Relaxed structures: C8H6N2O2S4

In C8H6N2O2S4, every S atom was replaced by Se or Te. Each began in the structure of C8H6N2O2S4, and the atoms and the lattice relaxed within its symmetry.

C8H6N2O2S4 (P-1), relaxed in r2SCAN+D3(BJ):
{"group": "P-1", "cell": {"a": 4.741, "b": 5.463, "c": 10.584, "alpha": 82.55, "beta": 81.54, "gamma": 86.06}, "sites": [["C", "2i", 0.0604, 0.4285, 0.7554], ["C", "2i", 0.2546, 0.0288, 0.8527], ["C", "2i", 0.416, 0.4728, 0.557], ["C", "2i", 0.4621, 0.244, 0.6423], ["H", "2i", 0.0571, 0.9328, 0.8634], ["H", "2i", 0.2722, 0.1003, 0.9424], ["H", "2i", 0.4366, 0.9041, 0.8269], ["N", "2i", 0.2544, 0.2325, 0.7499], ["O", "2i", 0.3457, 0.9114, 0.3779], ["S", "2i", 0.1274, 0.6505, 0.6204], ["S", "2i", 0.2031, 0.537, 0.1282]]}

C8H6N2O2S4 (P-1), relaxed in r2SCAN+D3(BJ)-ATM:
{"group": "P-1", "cell": {"a": 4.755, "b": 5.481, "c": 10.649, "alpha": 82.4, "beta": 81.22, "gamma": 86.11}, "sites": [["C", "2i", 0.0608, 0.4279, 0.755], ["C", "2i", 0.2542, 0.0294, 0.8517], ["C", "2i", 0.4161, 0.4727, 0.5569], ["C", "2i", 0.4621, 0.2448, 0.642], ["H", "2i", 0.0574, 0.9332, 0.8625], ["H", "2i", 0.2708, 0.1004, 0.9409], ["H", "2i", 0.4361, 0.9057, 0.826], ["N", "2i", 0.2545, 0.2328, 0.7494], ["O", "2i", 0.3459, 0.9097, 0.3782], ["S", "2i", 0.1276, 0.6492, 0.6202], ["S", "2i", 0.2024, 0.538, 0.1288]]}

C8H6N2O2Se4 (P-1), relaxed in rVV10:
{"group": "P-1", "cell": {"a": 4.618, "b": 6.037, "c": 10.634, "alpha": 77.25, "beta": 87.04, "gamma": 81.77}, "sites": [["C", "2i", 0.0477, 0.4534, 0.75], ["C", "2i", 0.2221, 0.0452, 0.8466], ["C", "2i", 0.4131, 0.4809, 0.5539], ["C", "2i", 0.4364, 0.2581, 0.6439], ["H", "2i", 0.0109, 0.9816, 0.8465], ["H", "2i", 0.2513, 0.0839, 0.9408], ["H", "2i", 0.4002, 0.9174, 0.8255], ["N", "2i", 0.2284, 0.2544, 0.7457], ["O", "2i", 0.3815, 0.9083, 0.3679], ["Se", "2i", 0.1223, 0.6985, 0.607], ["Se", "2i", 0.2193, 0.5068, 0.1226]]}

C8H6N2O2Se4 (P-1), relaxed in r2SCAN+D3(BJ)-ATM:
{"group": "P-1", "cell": {"a": 4.708, "b": 6.044, "c": 10.619, "alpha": 76.72, "beta": 86.21, "gamma": 81.74}, "sites": [["C", "2i", 0.0485, 0.4461, 0.7474], ["C", "2i", 0.2194, 0.0415, 0.8445], ["C", "2i", 0.413, 0.48, 0.5534], ["C", "2i", 0.4349, 0.2561, 0.6433], ["H", "2i", 0.0142, 0.9779, 0.8444], ["H", "2i", 0.2442, 0.0793, 0.9383], ["H", "2i", 0.3944, 0.9158, 0.8234], ["N", "2i", 0.2276, 0.2499, 0.7438], ["O", "2i", 0.3862, 0.9065, 0.3681], ["Se", "2i", 0.1245, 0.6898, 0.6061], ["Se", "2i", 0.2207, 0.5189, 0.1291]]}

C8H6N2O2Te4 (P-1), relaxed in rVV10:
{"group": "P-1", "cell": {"a": 4.22, "b": 6.788, "c": 11.67, "alpha": 77.0, "beta": 87.98, "gamma": 80.42}, "sites": [["C", "2i", 0.0555, 0.5046, 0.7458], ["C", "2i", 0.1948, 0.1291, 0.8246], ["C", "2i", 0.4148, 0.4946, 0.5514], ["C", "2i", 0.4153, 0.3031, 0.6356], ["H", "2i", 0.0523, 0.9032, 0.1698], ["H", "2i", 0.2672, 0.1489, 0.9103], ["H", "2i", 0.3575, 0.0031, 0.7989], ["N", "2i", 0.2142, 0.3171, 0.7344], ["O", "2i", 0.4202, 0.8632, 0.3767], ["Te", "2i", 0.142, 0.7442, 0.6037], ["Te", "2i", 0.2333, 0.435, 0.1146]]}

C8H6N2O2Te4 (P-1), relaxed in r2SCAN+D3(BJ)-ATM:
{"group": "P-1", "cell": {"a": 4.271, "b": 6.865, "c": 11.514, "alpha": 76.8, "beta": 88.02, "gamma": 80.03}, "sites": [["C", "2i", 0.0581, 0.5019, 0.7457], ["C", "2i", 0.1948, 0.1319, 0.8238], ["C", "2i", 0.4149, 0.3044, 0.6356], ["C", "2i", 0.4149, 0.495, 0.5514], ["H", "2i", 0.049, 0.8967, 0.171], ["H", "2i", 0.2672, 0.1484, 0.9105], ["H", "2i", 0.3522, 0.0078, 0.797], ["N", "2i", 0.2158, 0.3174, 0.7341], ["O", "2i", 0.424, 0.8578, 0.3773], ["Te", "2i", 0.1443, 0.7369, 0.6044], ["Te", "2i", 0.2252, 0.4413, 0.1154]]}

C8H6N2O2Se4 (P-1), held on the lattice of C8H6N2O2S4, relaxed in r2SCAN+D3(BJ):
{"group": "P-1", "cell": {"a": 4.728, "b": 5.477, "c": 10.596, "alpha": 82.34, "beta": 81.68, "gamma": 86.16}, "sites": [["C", "2i", 0.0477, 0.4372, 0.7597], ["C", "2i", 0.243, 0.0372, 0.8535], ["C", "2i", 0.4144, 0.4787, 0.5566], ["C", "2i", 0.4504, 0.2546, 0.6447], ["H", "2i", 0.0425, 0.9446, 0.8654], ["H", "2i", 0.267, 0.1051, 0.9431], ["H", "2i", 0.422, 0.9115, 0.8261], ["N", "2i", 0.2413, 0.2435, 0.7518], ["O", "2i", 0.3587, 0.9039, 0.3735], ["Se", "2i", 0.1096, 0.6839, 0.6173], ["Se", "2i", 0.2311, 0.5328, 0.1098]]}

C8H6N2O2Se4 (P-1), held on the lattice of C8H6N2O2S4, relaxed in rVV10:
{"group": "P-1", "cell": {"a": 4.734, "b": 5.422, "c": 10.638, "alpha": 83.18, "beta": 81.27, "gamma": 86.15}, "sites": [["C", "2i", 0.0467, 0.4347, 0.7616], ["C", "2i", 0.2514, 0.0323, 0.8535], ["C", "2i", 0.4145, 0.4774, 0.5569], ["C", "2i", 0.4547, 0.2528, 0.6436], ["H", "2i", 0.0495, 0.938, 0.8674], ["H", "2i", 0.2789, 0.1026, 0.9431], ["H", "2i", 0.4312, 0.9042, 0.8242], ["N", "2i", 0.2455, 0.2404, 0.7522], ["O", "2i", 0.3492, 0.9075, 0.3765], ["Se", "2i", 0.102, 0.6855, 0.6188], ["Se", "2i", 0.2313, 0.5358, 0.1036]]}

C8H6N2O2Se4 (P-1), held on the lattice of C8H6N2O2S4, relaxed in r2SCAN+D3(BJ)-ATM:
{"group": "P-1", "cell": {"a": 4.747, "b": 5.496, "c": 10.648, "alpha": 82.25, "beta": 81.36, "gamma": 86.12}, "sites": [["C", "2i", 0.0476, 0.4367, 0.7594], ["C", "2i", 0.2424, 0.0381, 0.8527], ["C", "2i", 0.4143, 0.4786, 0.5564], ["C", "2i", 0.4499, 0.2552, 0.6443], ["H", "2i", 0.0428, 0.9453, 0.8646], ["H", "2i", 0.2652, 0.1057, 0.9419], ["H", "2i", 0.4214, 0.9132, 0.8253], ["N", "2i", 0.2409, 0.2439, 0.7513], ["O", "2i", 0.3596, 0.9027, 0.3739], ["Se", "2i", 0.1096, 0.6826, 0.6173], ["Se", "2i", 0.2316, 0.5338, 0.1105]]}
